Tetragonal Pb4Zr2TiSnO12 from first principles

Pb4Zr2TiSnO12 was derived from Pb2ZrTiO6 (P4mm; itself made from PbTiO3 by substitution) by replacing 50% of the Ti by Sn in an ordered pattern.

Method
PBEsol: plane-wave DFT (Quantum ESPRESSO), gave the structure
PBE0: hybrid DFT (VASP), at the PBEsol geometry

Computing times, on virtual CPUs of a shared server
Method | k-points | One run
PBEsol (Quantum ESPRESSO) | 4×4×4 | 4.8 min on 8 CPUs
mBJ (VASP) | 4×4×4 | not given
PBE0 (VASP) | 2×2×2 | not given
One run is the wall time to compute the 20-atom cell from scratch, at fixed geometry with those k-points, plus any analysis of its bands, orbitals and charges, which differs between methods.

A machine-learned potential finds that this structure, once disturbed, distorts and gains at least 5 meV per atom. Spin-orbit coupling is left out of the properties listed below, though the crystal holds Pb.

Structure
The crystal is tetragonal (I4mm). Its primitive cell in extended XYZ format, in Å:
20
Lattice="0 5.7323 0 0 0 -5.7323 -8.3522 -2.8662 2.8662" pbc="T T T"
O -2.08 1.47 -4.337
O -2.08 4.262 -1.396
O -2.08 4.262 -4.337
O -2.08 1.47 -1.396
O -4.28 0 -2.866
O -4.152 2.866 0
O -6.178 1.442 1.424
O -6.178 -1.442 -1.424
O -6.178 -1.442 1.424
O -6.178 1.442 -1.424
O -0.194 0 -2.866
O -0.158 2.866 0
Sn -2.312 0 -2.866
Ti -2.36 2.866 0
Zr -6.539 0 -2.866
Zr -6.553 2.866 0
Pb -0.592 0 0
Pb -0.592 2.866 -2.866
Pb -4.617 0 0
Pb -4.617 2.866 -2.866

Stability
At 0 K, the machine-learned potential MACE-MPA-0+D3(BJ) finds it unstable, with imaginary vibration at the zone centre (down to 96i cm⁻¹).

Properties
Property | Method and value
Band gap (eV) | PBEsol gives 2.33, PBE0 gives 4.13
Formation energy (eV/atom) | PBEsol gives −2.236
Volume per atom (Å³) | PBEsol gives 13.72

In PBEsol the gap is indirect; the valence edge is mainly O p and Pb s; the conduction edge is mainly Pb p.